Relaxed structures: HfNi2Cu

Films of HfNi2Cu with (100) faces were cut to different thicknesses. Each has the bulk's composition, and bare surfaces. Indices refer to the conventional cell of the ordered crystal (I4/mmm). On the tetragonal axes of the simpler crystal in which Cu and Hf aren't told apart, (100) is of the type {110}. The in-plane lattice was held at the bulk's, and all atoms relaxed.

HfNi2Cu (I4/mmm), relaxed in PBEsol:
{"group": "I4/mmm", "cell": {"a": 3.761, "c": 7.279}, "sites": [["Cu", "2b", 0, 0, 0.5], ["Hf", "2a", 0, 0, 0], ["Ni", "4d", 0, 0.5, 0.25]]}

The (100) surface of HfNi2Cu (I4/mmm), 3.8 Å film, relaxed in r2SCAN:
8
Lattice="3.7819 0 0 0 7.2882 0 0 0 14.8816" pbc="T T F"
Hf 1.891 3.644 6.374
Cu 1.891 0 6.537
Ni 0 1.816 6.706
Ni 0 5.472 6.706
Ni 1.891 1.828 8.175
Ni 1.891 5.46 8.175
Cu 0 3.644 8.344
Hf 0 0 8.508

The (100) surface of HfNi2Cu (I4/mmm), 3.8 Å film, relaxed in PBEsol:
8
Lattice="3.7606 0 0 0 7.279 0 0 0 14.8816" pbc="T T F"
Hf 1.88 3.64 6.381
Cu 1.88 0 6.554
Ni 0 1.793 6.7
Ni 0 5.486 6.7
Ni 1.88 1.846 8.181
Ni 1.88 5.433 8.181
Cu 0 3.64 8.327
Hf 0 0 8.5

The (100) surface of HfNi2Cu (I4/mmm), 5.6 Å film, relaxed in r2SCAN:
12
Lattice="3.7819 0 0 0 7.2882 0 0 0 16.7631" pbc="T T F"
Cu 1.891 0 6.448
Hf 1.891 3.644 6.389
Ni 0 1.876 6.691
Ni 0 5.412 6.691
Hf 0 0 8.382
Ni 1.891 1.948 8.382
Cu 0 3.644 8.382
Ni 1.891 5.341 8.382
Ni 0 1.876 10.072
Ni 0 5.412 10.072
Cu 1.891 0 10.315
Hf 1.891 3.644 10.374

The (100) surface of HfNi2Cu (I4/mmm), 5.6 Å film, relaxed in PBEsol:
12
Lattice="3.7606 0 0 0 7.279 0 0 0 16.7631" pbc="T T F"
Hf 1.88 3.64 6.4
Cu 1.88 0 6.459
Ni 0 1.867 6.696
Ni 0 5.412 6.696
Hf 0 0 8.382
Ni 1.88 1.947 8.382
Cu 0 3.64 8.382
Ni 1.88 5.332 8.382
Ni 0 1.867 10.067
Ni 0 5.412 10.067
Cu 1.88 0 10.304
Hf 1.88 3.64 10.363

The (100) surface of HfNi2Cu (I4/mmm), 7.5 Å film, relaxed in r2SCAN:
16
Lattice="3.7819 0 0 0 7.2882 0 0 0 18.6447" pbc="T T F"
Cu 1.891 0 6.424
Hf 1.891 3.644 6.425
Ni 0 1.864 6.659
Ni 0 5.425 6.659
Hf 0 0 8.358
Ni 1.891 1.869 8.372
Cu 0 3.644 8.372
Ni 1.891 5.419 8.372
Cu 1.891 0 10.272
Ni 0 1.775 10.272
Hf 1.891 3.644 10.287
Ni 0 5.513 10.272
Ni 1.891 1.78 11.986
Ni 1.891 5.508 11.986
Hf 0 0 12.219
Cu 0 3.644 12.221

The (100) surface of HfNi2Cu (I4/mmm), 7.5 Å film, relaxed in PBEsol:
16
Lattice="3.7606 0 0 0 7.279 0 0 0 18.6447" pbc="T T F"
Cu 1.88 0 6.441
Hf 1.88 3.64 6.435
Ni 0 1.86 6.673
Ni 0 5.419 6.673
Hf 0 0 8.361
Ni 1.88 1.87 8.379
Cu 0 3.64 8.377
Ni 1.88 5.409 8.379
Cu 1.88 0 10.267
Ni 0 1.77 10.266
Hf 1.88 3.64 10.284
Ni 0 5.51 10.266
Ni 1.88 1.779 11.972
Ni 1.88 5.5 11.972
Hf 0 0 12.209
Cu 0 3.64 12.203
